Relaxed structures: FeP

In FeP, every Fe atom was replaced by Cr, Mn or Co. Each began in the structure of FeP, and the atoms and the lattice relaxed within its symmetry.

FeP (Pnma), spin-polarized, relaxed in LDA (CP2K):
{"group": "Pnma", "cell": {"a": 5.066, "b": 2.995, "c": 5.669}, "sites": [["Fe", "4c", 0.0017, 0.25, 0.7985], ["P", "4c", 0.1915, 0.25, 0.4326]]}

CrP (Pnma), relaxed in LDA (CP2K):
{"group": "Pnma", "cell": {"a": 5.237, "b": 3.003, "c": 5.837}, "sites": [["Cr", "4c", 0.0087, 0.25, 0.8101], ["P", "4c", 0.1828, 0.25, 0.4352]]}
